Relaxed structures: Mo2SSe2Te

Sheets with different numbers of (100) layers were taken from layered Mo2SSe2Te, stacked as in the bulk. Indices refer to the conventional cell of the ordered crystal (C2/m). Each sheet stands free in vacuum, and its atoms and in-plane lattice relaxed.

Mo2SSe2Te (C2/m), relaxed in HSE06+D3 (VASP):
{"group": "C2/m", "cell": {"a": 27.248, "b": 3.283, "c": 5.668, "beta": 100.43}, "sites": [["Mo", "4i", 0.118, 0, 0.4478], ["Mo", "4i", 0.1181, 0.5, 0.9491], ["S", "4i", 0.0636, 0, 0.7341], ["Se", "4i", 0.056, 0.5, 0.2288], ["Se", "4i", 0.1793, 0.5, 0.3355], ["Te", "4i", 0.1889, 0, 0.8427]]}

Mo2SSe2Te (C2/m), relaxed in rVV10 (our DFT code):
{"group": "C2/m", "cell": {"a": 27.328, "b": 3.378, "c": 5.831, "beta": 100.26}, "sites": [["Mo", "4i", 0.1171, 0, 0.4469], ["Mo", "4i", 0.1172, 0.5, 0.9478], ["S", "4i", 0.0622, 0, 0.7344], ["Se", "4i", 0.054, 0.5, 0.2291], ["Se", "4i", 0.1794, 0.5, 0.3329], ["Te", "4i", 0.1894, 0, 0.84]]}

Mo2SSe2Te (C2/m), relaxed in r2SCAN+D3(BJ) (our DFT code):
{"group": "C2/m", "cell": {"a": 27.129, "b": 3.323, "c": 5.739, "beta": 100.51}, "sites": [["Mo", "4i", 0.1174, 0, 0.4471], ["Mo", "4i", 0.1175, 0.5, 0.9485], ["S", "4i", 0.0626, 0, 0.7333], ["Se", "4i", 0.0549, 0.5, 0.2283], ["Se", "4i", 0.179, 0.5, 0.3345], ["Te", "4i", 0.1889, 0, 0.8418]]}

A sheet of Mo2SSe2Te (C2/m), 1 layer, relaxed in HSE06+D3 (VASP):
6
Lattice="5.6723 0 0 0 3.2863 0 0 0 16.6434" pbc="T T F"
Se 4.633 1.643 6.537
S 1.802 0 6.743
Mo 3.692 0 8.202
Mo 0.854 1.643 8.204
Se 4.637 1.643 9.84
Te 1.8 0 10.109

A sheet of Mo2SSe2Te (C2/m), 1 layer, relaxed in rVV10 (our DFT code):
6
Lattice="5.8241 0 0 0 3.3747 0 0 0 16.6434" pbc="T T F"
Se 4.757 1.687 6.5
S 1.85 0 6.72
Mo 3.789 0 8.2
Mo 0.879 1.687 8.2
Se 4.763 1.687 9.866
Te 1.848 0 10.15

A sheet of Mo2SSe2Te (C2/m), 1 layer, relaxed in r2SCAN+D3(BJ) (our DFT code):
6
Lattice="5.7424 0 0 0 3.3255 0 0 0 16.6434" pbc="T T F"
Se 4.69 1.663 6.533
S 1.824 0 6.742
Mo 3.737 0 8.202
Mo 0.865 1.663 8.203
Se 4.695 1.663 9.839
Te 1.823 0 10.117

A sheet of Mo2SSe2Te (C2/m), 2 layers, relaxed in HSE06+D3 (VASP):
12
Lattice="5.6706 0 0 0 3.2843 0 0 0 23.5427" pbc="T T F"
Se 4.613 1.642 6.546
S 1.78 0 6.754
Mo 3.672 0 8.209
Mo 0.832 1.642 8.216
Se 4.612 1.642 9.852
Te 1.785 0 10.116
Te 0.586 1.642 13.427
Se 3.43 0 13.69
Mo 1.539 0 15.327
Mo 4.369 1.642 15.334
S 0.592 1.642 16.789
Se 3.429 0 16.997

A sheet of Mo2SSe2Te (C2/m), 2 layers, relaxed in rVV10 (our DFT code):
12
Lattice="5.8273 0 0 0 3.3759 0 0 0 23.5427" pbc="T T F"
Se 4.752 1.688 6.492
S 1.84 0 6.715
Mo 3.784 0 8.188
Mo 0.868 1.688 8.196
Se 4.752 1.688 9.864
Te 1.848 0 10.139
Te 0.589 1.688 13.403
Se 3.512 0 13.678
Mo 1.569 0 15.347
Mo 4.48 1.688 15.354
S 0.597 1.688 16.828
Se 3.512 0 17.051

A sheet of Mo2SSe2Te (C2/m), 2 layers, relaxed in r2SCAN+D3(BJ) (our DFT code):
12
Lattice="5.7407 0 0 0 3.3235 0 0 0 23.5427" pbc="T T F"
Se 4.668 1.662 6.556
S 1.8 0 6.767
Mo 3.716 0 8.223
Mo 0.84 1.662 8.23
Se 4.668 1.662 9.869
Te 1.807 0 10.136
Te 0.594 1.662 13.407
Se 3.474 0 13.674
Mo 1.561 0 15.313
Mo 4.425 1.662 15.32
S 0.6 1.662 16.776
Se 3.474 0 16.987
